Relaxed structures: CuAgGa2Se4

In CuAgGa2Se4, every Ag atom was replaced by Li or Au. Each began in the structure of CuAgGa2Se4, and the atoms and the lattice relaxed within its symmetry.

LiCuGa2Se4 (I-4), relaxed in PBEsol (GPAW):
{"group": "I-4", "cell": {"a": 5.683, "c": 11.078}, "sites": [["Cu", "2a", 0, 0, 0], ["Ga", "2b", 0, 0, 0.5], ["Ga", "2d", 0, 0.5, 0.75], ["Li", "2c", 0, 0.5, 0.25], ["Se", "8g", 0.2428, 0.7483, 0.8781]]}

CuAuGa2Se4 (I-4), relaxed in PBEsol (GPAW):
{"group": "I-4", "cell": {"a": 5.722, "c": 11.255}, "sites": [["Au", "2c", 0, 0.5, 0.25], ["Cu", "2a", 0, 0, 0], ["Ga", "2b", 0, 0, 0.5], ["Ga", "2d", 0, 0.5, 0.75], ["Se", "8g", 0.2362, 0.745, 0.8811]]}

CuAuGa2Se4 (I-4), held on the lattice of CuAgGa2Se4, relaxed in r2SCAN (VASP):
{"group": "I-4", "cell": {"a": 5.786, "c": 11.149}, "sites": [["Au", "2c", 0, 0.5, 0.25], ["Cu", "2a", 0, 0, 0], ["Ga", "2b", 0, 0, 0.5], ["Ga", "2d", 0, 0.5, 0.75], ["Se", "8g", 0.2366, 0.7392, 0.881]]}

CuAuGa2Se4 (I-4), held on the lattice of CuAgGa2Se4, relaxed in PBEsol (GPAW):
{"group": "I-4", "cell": {"a": 5.739, "c": 11.205}, "sites": [["Au", "2c", 0, 0.5, 0.25], ["Cu", "2a", 0, 0, 0], ["Ga", "2b", 0, 0, 0.5], ["Ga", "2d", 0, 0.5, 0.75], ["Se", "8g", 0.2363, 0.7448, 0.8811]]}
